Relaxed structures: PtSn2

In PtSn2, every Sn atom was replaced by Ge or Sb. Each began in the structure of PtSn2, and the atoms and the lattice relaxed within its symmetry.

PtGe2 (Fm-3m), relaxed in BEEF-vdW (VASP):
{"group": "Fm-3m", "cell": {"a": 6.122}, "sites": [["Ge", "8c", 0.25, 0.25, 0.25], ["Pt", "4a", 0, 0, 0]]}

PtGe2 (Fm-3m), relaxed in WC (Quantum ESPRESSO):
{"group": "Fm-3m", "cell": {"a": 6.009}, "sites": [["Ge", "8c", 0.25, 0.25, 0.25], ["Pt", "4a", 0, 0, 0]]}

PtGe2 (Fm-3m), relaxed in r2SCAN+rVV10 (our DFT code):
{"group": "Fm-3m", "cell": {"a": 5.995}, "sites": [["Ge", "8c", 0.25, 0.25, 0.25], ["Pt", "4a", 0, 0, 0]]}

PtGe2 (Fm-3m), relaxed in HSE06 (our DFT code):
{"group": "Fm-3m", "cell": {"a": 6.004}, "sites": [["Ge", "8c", 0.25, 0.25, 0.25], ["Pt", "4a", 0, 0, 0]]}

PtGe2 (Fm-3m), relaxed in HSE03 (our DFT code):
{"group": "Fm-3m", "cell": {"a": 6.013}, "sites": [["Ge", "8c", 0.25, 0.25, 0.25], ["Pt", "4a", 0, 0, 0]]}

PtGe2 (Fm-3m), relaxed in rev-vdW-DF2 (CP2K):
{"group": "Fm-3m", "cell": {"a": 6.102}, "sites": [["Ge", "8c", 0.25, 0.25, 0.25], ["Pt", "4a", 0, 0, 0]]}

PtSb2 (Fm-3m), relaxed in r2SCAN (our DFT code):
{"group": "Fm-3m", "cell": {"a": 6.597}, "sites": [["Pt", "4a", 0, 0, 0], ["Sb", "8c", 0.25, 0.25, 0.25]]}

PtSb2 (Fm-3m), relaxed in PBEsol (our DFT code):
{"group": "Fm-3m", "cell": {"a": 6.551}, "sites": [["Pt", "4a", 0, 0, 0], ["Sb", "8c", 0.25, 0.25, 0.25]]}

PtSb2 (Fm-3m), relaxed in BEEF-vdW (VASP):
{"group": "Fm-3m", "cell": {"a": 6.676}, "sites": [["Pt", "4a", 0, 0, 0], ["Sb", "8c", 0.25, 0.25, 0.25]]}

PtSb2 (Fm-3m), relaxed in WC (Quantum ESPRESSO):
{"group": "Fm-3m", "cell": {"a": 6.565}, "sites": [["Pt", "4a", 0, 0, 0], ["Sb", "8c", 0.25, 0.25, 0.25]]}

PtSb2 (Fm-3m), relaxed in r2SCAN+rVV10 (our DFT code):
{"group": "Fm-3m", "cell": {"a": 6.571}, "sites": [["Pt", "4a", 0, 0, 0], ["Sb", "8c", 0.25, 0.25, 0.25]]}

PtSb2 (Fm-3m), relaxed in HSE06 (our DFT code):
{"group": "Fm-3m", "cell": {"a": 6.575}, "sites": [["Pt", "4a", 0, 0, 0], ["Sb", "8c", 0.25, 0.25, 0.25]]}

PtSb2 (Fm-3m), relaxed in HSE03 (our DFT code):
{"group": "Fm-3m", "cell": {"a": 6.582}, "sites": [["Pt", "4a", 0, 0, 0], ["Sb", "8c", 0.25, 0.25, 0.25]]}

PtSb2 (Fm-3m), relaxed in rev-vdW-DF2 (CP2K):
{"group": "Fm-3m", "cell": {"a": 6.681}, "sites": [["Pt", "4a", 0, 0, 0], ["Sb", "8c", 0.25, 0.25, 0.25]]}

PtGe2 (Fm-3m), held on the lattice of PtSn2, relaxed in r2SCAN (our DFT code):
{"group": "Fm-3m", "cell": {"a": 6.484}, "sites": [["Ge", "8c", 0.25, 0.25, 0.25], ["Pt", "4a", 0, 0, 0]]}

PtGe2 (Fm-3m), held on the lattice of PtSn2, relaxed in PBEsol (our DFT code):
{"group": "Fm-3m", "cell": {"a": 6.458}, "sites": [["Ge", "8c", 0.25, 0.25, 0.25], ["Pt", "4a", 0, 0, 0]]}

PtGe2 (Fm-3m), held on the lattice of PtSn2, relaxed in BEEF-vdW (VASP):
{"group": "Fm-3m", "cell": {"a": 6.6}, "sites": [["Ge", "8c", 0.25, 0.25, 0.25], ["Pt", "4a", 0, 0, 0]]}

PtGe2 (Fm-3m), held on the lattice of PtSn2, relaxed in WC (Quantum ESPRESSO):
{"group": "Fm-3m", "cell": {"a": 6.464}, "sites": [["Ge", "8c", 0.25, 0.25, 0.25], ["Pt", "4a", 0, 0, 0]]}

PtGe2 (Fm-3m), held on the lattice of PtSn2, relaxed in r2SCAN+rVV10 (our DFT code):
{"group": "Fm-3m", "cell": {"a": 6.456}, "sites": [["Ge", "8c", 0.25, 0.25, 0.25], ["Pt", "4a", 0, 0, 0]]}

PtGe2 (Fm-3m), held on the lattice of PtSn2, relaxed in HSE06 (our DFT code):
{"group": "Fm-3m", "cell": {"a": 6.468}, "sites": [["Ge", "8c", 0.25, 0.25, 0.25], ["Pt", "4a", 0, 0, 0]]}

PtGe2 (Fm-3m), held on the lattice of PtSn2, relaxed in HSE03 (our DFT code):
{"group": "Fm-3m", "cell": {"a": 6.476}, "sites": [["Ge", "8c", 0.25, 0.25, 0.25], ["Pt", "4a", 0, 0, 0]]}

PtGe2 (Fm-3m), held on the lattice of PtSn2, relaxed in rev-vdW-DF2 (CP2K):
{"group": "Fm-3m", "cell": {"a": 6.598}, "sites": [["Ge", "8c", 0.25, 0.25, 0.25], ["Pt", "4a", 0, 0, 0]]}
